BaHfS4 (C2/c)

This crystal was modelled from BaTiS4 (C2/c) by replacing Ti by Hf.

Method
HSE06: hybrid DFT (VASP), gave the structure
r2SCAN: meta-GGA DFT (VASP), relaxed for itself
SevenNet-l3i5: machine-learned potential, relaxed for itself
GLLB-SC: DFT with a model potential (GPAW), at the HSE06 geometry

Computing times, on virtual CPUs of a shared Intel Xeon server
Method | k-points | One run
HSE06 (VASP) | 2×2×3 | not given
r2SCAN (VASP) | 4×4×5 | not given
GLLB-SC (GPAW) | 4×4×5 | 9.3 min on 2 CPUs
MGGAC (VASP) | 4×4×5 | not given
PBEsol0 (VASP) | 2×2×3 | not given
SevenNet-l3i5 | n/a | under 1 s on 1 CPU
One run is the wall time to compute the 12-atom cell from scratch, at fixed geometry with those k-points, plus any analysis of its bands, orbitals and charges, which differs between methods. Semilocal runs correct the energies, forces and stresses of HSE06 (VASP) and PBEsol0 (VASP) for a coarse k-mesh, and a single run's time leaves them out.

The formation energy's elemental references include the S8 molecule. The HSE06 k-mesh is coarse, which can put its gap about 0.05 eV off.

Properties
Property | Method and value
Band gap (eV) | HSE06 gives 2.81, r2SCAN gives 2.07, GLLB-SC gives 3.28
Formation energy (eV/atom) | HSE06 gives −1.560, r2SCAN gives −1.649, SevenNet-l3i5 gives −1.415
Volume per atom (Å³) | HSE06 gives 29.85, r2SCAN gives 29.85, SevenNet-l3i5 gives 30.89
Bulk modulus (GPa) | SevenNet-l3i5 gives 25
Harmonic-mean hole mass (m_e) | HSE06 gives 1.14

In HSE06 the gap is indirect; the valence edge is mainly S p.

Stability
At 0 K, SevenNet-l3i5 finds no imaginary vibration in a supercell of 24 atoms.

Structure
The crystal is monoclinic (C2/c). Its primitive cell in POSCAR format:
BaHfS4
1.0
-8.838 -0.3422 3.5411
8.838 -0.3422 3.5411
0 5.7209 0.0125
S Hf Ba
8 2 2
Direct
0.6834 0.5733 0.6776
0.3166 0.4267 0.3224
0.4267 0.3166 0.8224
0.5733 0.6834 0.1776
0.9232 0.5843 0.2205
0.0768 0.4157 0.7795
0.4157 0.0768 0.2795
0.5843 0.9232 0.7205
0.5868 0.4132 0.25
0.4132 0.5868 0.75
0.8133 0.1867 0.25
0.1867 0.8133 0.75